Relaxed structures: AlN

In AlN, a fraction x of the Al atoms was replaced by In. Every composition used one cell of 8 atoms with 4 of these sites, and the atoms and the lattice relaxed.

Al3InN4 (P-43m), relaxed in PBEsol (VASP):
{"group": "P-43m", "cell": {"a": 4.525}, "sites": [["Al", "3c", 0, 0.5, 0.5], ["In", "1a", 0, 0, 0], ["N", "4e", 0.2693, 0.2693, 0.7307]]}

AlInN2 (P-4m2), relaxed in PW91 (GPAW):
{"group": "P-4m2", "cell": {"a": 3.319, "c": 4.748}, "sites": [["Al", "1c", 0.5, 0.5, 0.5], ["In", "1a", 0, 0, 0], ["N", "2g", 0, 0.5, 0.2902]]}

AlInN2 (P-4m2), relaxed in PBE (CP2K):
{"group": "P-4m2", "cell": {"a": 3.328, "c": 4.771}, "sites": [["Al", "1c", 0.5, 0.5, 0.5], ["In", "1a", 0, 0, 0], ["N", "2g", 0, 0.5, 0.2927]]}
